Relaxed structures: In2GaAs3

In In2GaAs3, every As atom was replaced by N, P or Sb. Each began in the structure of In2GaAs3, and the atoms and the lattice relaxed within its symmetry.

In2GaAs3 (P3m1), relaxed in WC (GPAW):
{"group": "P3m1", "cell": {"a": 4.207, "c": 10.331}, "sites": [["As", "1a", 0, 0, 0.3216], ["As", "1b", "1/3", "2/3", 0.0114], ["As", "1c", "2/3", "1/3", 0.6655], ["Ga", "1a", 0, 0, 0.0834], ["In", "1b", "1/3", "2/3", 0.7564], ["In", "1c", "2/3", "1/3", 0.4117]]}

In2GaAs3 (P3m1), relaxed in r2SCAN+D4 (our DFT code):
{"group": "P3m1", "cell": {"a": 4.201, "c": 10.325}, "sites": [["As", "1a", 0, 0, 0.3205], ["As", "1b", "1/3", "2/3", 0.0123], ["As", "1c", "2/3", "1/3", 0.6653], ["Ga", "1a", 0, 0, 0.0839], ["In", "1b", "1/3", "2/3", 0.7568], ["In", "1c", "2/3", "1/3", 0.4113]]}

In2GaN3 (P3m1), relaxed in r2SCAN+D4 (our DFT code):
{"group": "P3m1", "cell": {"a": 3.405, "c": 8.4}, "sites": [["Ga", "1a", 0, 0, 0.0863], ["In", "1b", "1/3", "2/3", 0.7593], ["In", "1c", "2/3", "1/3", 0.4087], ["N", "1a", 0, 0, 0.3146], ["N", "1b", "1/3", "2/3", 0.0176], ["N", "1c", "2/3", "1/3", 0.6635]]}

In2GaP3 (P3m1), relaxed in r2SCAN+D4 (our DFT code):
{"group": "P3m1", "cell": {"a": 4.055, "c": 9.972}, "sites": [["Ga", "1a", 0, 0, 0.0841], ["In", "1b", "1/3", "2/3", 0.7572], ["In", "1c", "2/3", "1/3", 0.4109], ["P", "1a", 0, 0, 0.3197], ["P", "1b", "1/3", "2/3", 0.0129], ["P", "1c", "2/3", "1/3", 0.6651]]}

In2GaSb3 (P3m1), relaxed in WC (GPAW):
{"group": "P3m1", "cell": {"a": 4.504, "c": 11.052}, "sites": [["Ga", "1a", 0, 0, 0.0827], ["In", "1b", "1/3", "2/3", 0.7562], ["In", "1c", "2/3", "1/3", 0.4122], ["Sb", "1a", 0, 0, 0.3224], ["Sb", "1b", "1/3", "2/3", 0.0107], ["Sb", "1c", "2/3", "1/3", 0.6659]]}

In2GaSb3 (P3m1), relaxed in r2SCAN+D4 (our DFT code):
{"group": "P3m1", "cell": {"a": 4.518, "c": 11.103}, "sites": [["Ga", "1a", 0, 0, 0.0833], ["In", "1b", "1/3", "2/3", 0.7563], ["In", "1c", "2/3", "1/3", 0.412], ["Sb", "1a", 0, 0, 0.3219], ["Sb", "1b", "1/3", "2/3", 0.0108], ["Sb", "1c", "2/3", "1/3", 0.6657]]}

In2GaP3 (P3m1), held on the lattice of In2GaAs3, relaxed in r2SCAN (our DFT code):
{"group": "P3m1", "cell": {"a": 4.218, "c": 10.357}, "sites": [["Ga", "1a", 0, 0, 0.0859], ["In", "1b", "1/3", "2/3", 0.7556], ["In", "1c", "2/3", "1/3", 0.4103], ["P", "1a", 0, 0, 0.3209], ["P", "1b", "1/3", "2/3", 0.0118], ["P", "1c", "2/3", "1/3", 0.6654]]}

In2GaP3 (P3m1), held on the lattice of In2GaAs3, relaxed in r2SCAN+D4 (our DFT code):
{"group": "P3m1", "cell": {"a": 4.2, "c": 10.324}, "sites": [["Ga", "1a", 0, 0, 0.0858], ["In", "1b", "1/3", "2/3", 0.7558], ["In", "1c", "2/3", "1/3", 0.4104], ["P", "1a", 0, 0, 0.3207], ["P", "1b", "1/3", "2/3", 0.0119], ["P", "1c", "2/3", "1/3", 0.6653]]}
